Relaxed structures: NbTe2

The crystal structure of NbTe2 was changed from C2/m to octahedral (1T) or pyrite. The composition was held, and the atoms and the lattice relaxed within each structure's symmetry.

NbTe2 (C2/m), relaxed in r2SCAN+D3(BJ) (VASP):
{"group": "C2/m", "cell": {"a": 14.667, "b": 3.665, "c": 9.386, "beta": 110.28}, "sites": [["Nb", "2a", 0, 0, 0], ["Nb", "4i", 0.138, 0.5, 0.2892], ["Te", "4i", 0.0037, 0, 0.3079], ["Te", "4i", 0.1488, 0.5, 0.0113], ["Te", "4i", 0.204, 0.5, 0.6198]]}

NbTe2 (C2/m), relaxed in rev-vdW-DF2 (Quantum ESPRESSO):
{"group": "C2/m", "cell": {"a": 14.713, "b": 3.66, "c": 9.4, "beta": 110.2}, "sites": [["Nb", "2a", 0, 0, 0], ["Nb", "4i", 0.1376, 0.5, 0.2889], ["Te", "4i", 0.0025, 0, 0.3092], ["Te", "4i", 0.1496, 0.5, 0.0098], ["Te", "4i", 0.2033, 0.5, 0.6201]]}

NbTe2 (P-3m1), relaxed in rev-vdW-DF2 (Quantum ESPRESSO):
{"group": "P-3m1", "cell": {"a": 3.688, "c": 6.798}, "sites": [["Nb", "1a", 0, 0, 0], ["Te", "2d", "1/3", "2/3", 0.2697]]}

NbTe2 (Pa-3), unstable to distortion according to a learned potential, relaxed in r2SCAN+D3(BJ) (VASP):
{"group": "Pa-3", "cell": {"a": 6.839}, "sites": [["Nb", "4a", 0, 0, 0], ["Te", "8c", 0.138, 0.638, 0.862]]}

NbTe2 (Pa-3), unstable to distortion according to a learned potential, relaxed in rev-vdW-DF2 (Quantum ESPRESSO):
{"group": "Pa-3", "cell": {"a": 6.871}, "sites": [["Nb", "4a", 0, 0, 0], ["Te", "8c", 0.1382, 0.6382, 0.8618]]}
